Li2EuTa2O7 (I4/mmm)

The starting structure is that of Li2LaTa2O7 (I4/mmm), with La replaced by Eu.

Method
VASP relaxed the atoms and the lattice in PBE+U, with PBE PAW potentials (Li_sv, O, Eu, Ta_pv), a 520 eV cutoff, Gaussian smearing of 0.05 eV, U = 6 eV on Eu f and 6×6×6 k-points along the computed cell's own vectors. The spins are collinear and spin–orbit coupling is left out, so no moment has an orbital part. An atom's moment is the part within a sphere round it, so the atoms' moments needn't add up to the cell's. In a test, a search of spin orders like the one below ended with antiparallel spins for three in four known antiferromagnets, and with parallel ones for seven in eight ferromagnets.

Computing times, on virtual CPUs of a shared Intel Xeon server
Method | k-points | Work | Runs | Total CPU time
PBE+U (VASP) | 6×6×6 | 1 cell of 12 atoms, relaxed | 7 | 3.9 h
A total includes any relaxation, mostly from another method's geometry, and further runs for band edges, spin states, other properties or references, whose cells and meshes can differ.

A machine-learned potential finds that the relaxed structure, once disturbed, distorts and gains about 8 meV per atom or more. The PBE+U formation energy is against the pure elements, each relaxed by the same method. It includes the fitted corrections of Wang et al. (2021) that the Materials Project uses: −0.687 eV for each O. In a test on known compounds, such values lay typically 0.05 eV per atom from measured enthalpies, and over 0.18 in one case of ten. It doesn't show whether the crystal is stable against other compounds.

Structure
The crystal is tetragonal (I4/mmm). Its 12-atom cell in fractional coordinates:
a, b, c = 3.979, 3.979, 9.662 Å; α, β, γ = 101.88°, 78.12°, 90°
Li 0.25 0.25 0.5
Li 0.75 0.75 0.5
O 0.7168 0.2832 0.5663
O 0.5 0.5 0
O 0.604 0.896 0.792
O 0.104 0.396 0.792
O 0.896 0.604 0.208
O 0.396 0.104 0.208
O 0.2832 0.7168 0.4337
Eu 0 0 0
Ta 0.6143 0.3857 0.7713
Ta 0.3857 0.6143 0.2287

Spin moments in μB, in the same order of atoms:
PBE+U: 0.00 0.00 0.00 −0.02 −0.01 −0.01 −0.01 −0.01 0.00 6.72 0.01 0.01

Results
Net spin moment of the 12-atom cell: PBE+U gives 7.00 μB
Formation energy: PBE+U gives −3.210 eV/atom
Volume: PBE+U gives 12.19 Å³ per atom

In PBE+U the state given has parallel spins, and a gap at the computed k-points. Its spins started with sizes of 7 μB on Eu. The crystal was first relaxed from a start with parallel spins, and two other patterns of signs were then tried at that geometry. The first state is the one given. The nearest other had antiparallel spins that cancel, and lay within 1 meV per atom of Eu of it, above or below. So small a difference leaves the true order open. The relaxation kept the symmetry of the atoms and their starting spins. Any distortions of under 0.02 Å were then averaged out.